Relaxed structures: SnGeSe2

In a sheet of SnGeSe2, a fraction x of the Se atoms was replaced by Te. Every composition used one cell of 8 atoms with 4 of these sites, and the atoms and the in-plane lattice relaxed.

A sheet of SnGeSe2, relaxed in PBE:
8
Lattice="4.4582 4.1049 0 -4.4582 4.1049 0 0 0 15.9771" pbc="T T F"
Sn 1.571 2.052 6.691
Sn 1.571 6.157 6.691
Se -0.929 4.105 6.827
Se 3.529 4.105 6.827
Ge -0.553 4.105 9.338
Ge 3.906 4.105 9.338
Se 1.182 2.052 9.373
Se 1.182 6.157 9.373

A sheet of Sn2Ge2TeSe3, relaxed in PBE:
8
Lattice="4.662 4.1535 0 -4.662 4.1535 0 0 0 15.7963" pbc="T T F"
Te -0.961 4.154 6.489
Sn 1.641 2.16 6.592
Sn 1.641 6.147 6.592
Se 3.64 4.154 6.725
Ge -0.502 4.154 9.203
Ge 4.137 4.154 9.226
Se 1.193 2.061 9.261
Se 1.193 6.246 9.261

A sheet of SnGeTeSe, relaxed in PBE:
8
Lattice="4.5426 4.277 0 -4.5601 4.2962 0 0 0 15.8534" pbc="T T F"
Te -0.92 4.307 6.448
Sn 1.614 2.241 6.593
Se 3.586 4.279 6.698
Sn 1.575 6.328 6.663
Ge -0.611 4.107 9.169
Ge 3.958 4.409 9.211
Se 1.136 2.131 9.27
Te 1.289 6.467 9.529

A sheet of Sn2Ge2Te3Se, relaxed in PBE:
8
Lattice="4.6061 4.3456 0 -4.6061 4.3456 0 0 0 15.9106" pbc="T T F"
Te -0.925 4.34 6.521
Te 3.681 4.352 6.521
Sn 1.528 2.173 6.709
Sn 1.562 6.518 6.651
Ge 4.055 4.181 9.245
Ge -0.551 4.51 9.245
Se 1.16 6.518 9.34
Te 1.328 2.173 9.582

A sheet of SnGeTe2, relaxed in PBE:
8
Lattice="4.5994 4.3876 0 -4.5994 4.3876 0 0 0 15.9678" pbc="T T F"
Te -0.914 4.388 6.515
Te 3.685 4.388 6.515
Sn 1.574 2.194 6.688
Sn 1.574 6.581 6.688
Ge -0.614 4.388 9.249
Ge 3.985 4.388 9.249
Te 1.266 2.194 9.57
Te 1.266 6.581 9.57
